Relaxed structures: BaCu2O2

The amount of H in BaCu2O2 was varied, by putting it in place of one O atom in cells of 20 and 10 atoms. In each cell the atoms and the lattice relaxed.

H substituting for O in BaCu2O2 (I41/amd), 12.5% H, relaxed in r2SCAN (VASP):
20
Lattice="2.8746 2.8457 -5.0471 2.8746 2.8457 5.0471 5.7595 -5.7017 0" pbc="T T T"
Ba 2.875 2.846 -4.952
Cu 5.754 -1.409 -3.735
Cu 5.755 1.399 -3.735
Ba 2.968 0.001 -2.462
O 5.754 -0.005 -2.543
Ba 8.541 -0.012 -2.462
O 2.875 2.846 -2.443
Cu 4.302 -2.874 -1.19
Cu 7.207 2.864 -1.19
Cu 7.287 -2.877 -1.112
Cu 4.221 2.867 -1.112
O 5.741 -2.881 -0.064
O 5.768 2.87 -0.064
Ba 5.754 -0.005 0.092
O 2.874 -0.038 0.159
O 8.635 0.028 0.159
Cu 8.632 -1.706 0.857
Cu 2.876 1.696 0.857
H 2.875 2.846 2.062
O 5.754 -0.005 2.692

H substituting for O in BaCu2O2 (I41/amd), 12.5% H, relaxed in PBEsol (Quantum ESPRESSO):
20
Lattice="2.8711 2.839 -4.9617 2.8711 2.839 4.9617 5.7079 -5.6432 0" pbc="T T T"
Ba 2.871 2.839 -4.902
Cu 5.732 -1.396 -3.673
Cu 5.718 1.431 -3.673
O 5.725 0.017 -2.519
Ba 2.957 0.004 -2.427
Ba 8.493 0.03 -2.427
O 2.871 2.839 -2.37
Cu 4.283 -2.853 -1.18
Cu 7.167 2.887 -1.18
Cu 7.202 -2.834 -1.138
Cu 4.248 2.869 -1.138
O 5.717 -2.849 -0.063
O 5.733 2.884 -0.063
O 2.835 -0.005 0.149
Ba 5.725 0.017 0.081
O 8.615 0.04 0.149
Cu 8.582 -1.636 0.919
Cu 2.869 1.671 0.919
H 2.871 2.839 2.038
O 5.725 0.017 2.652

H substituting for O in BaCu2O2 (I41/amd), 25% H, relaxed in r2SCAN (VASP):
10
Lattice="5.7382 0 0 0 5.7291 0 -2.8691 2.8646 5.0309" pbc="T T T"
O 0 2.865 0
Ba 0 5.729 0.171
O 2.869 5.729 0.212
Cu 2.869 1.713 0.929
Cu 2.869 4.016 0.929
H 2.869 2.865 2.123
Ba 0 2.865 2.642
O 0 5.729 2.658
Cu -1.351 5.729 3.972
Cu 1.351 5.729 3.972

H substituting for O in BaCu2O2 (I41/amd), 25% H, relaxed in PBEsol (Quantum ESPRESSO):
10
Lattice="5.6758 0 0 0 5.6881 0 -2.8379 2.8441 4.9739" pbc="T T T"
O 0 2.844 0.005
Ba 0 5.688 0.133
O 2.838 5.688 0.218
Cu 2.838 1.69 0.951
Cu 2.838 3.999 0.951
H 2.838 2.844 2.119
Ba 0 2.844 2.61
O 0 5.688 2.627
Cu -1.358 5.688 3.897
Cu 1.358 5.688 3.897
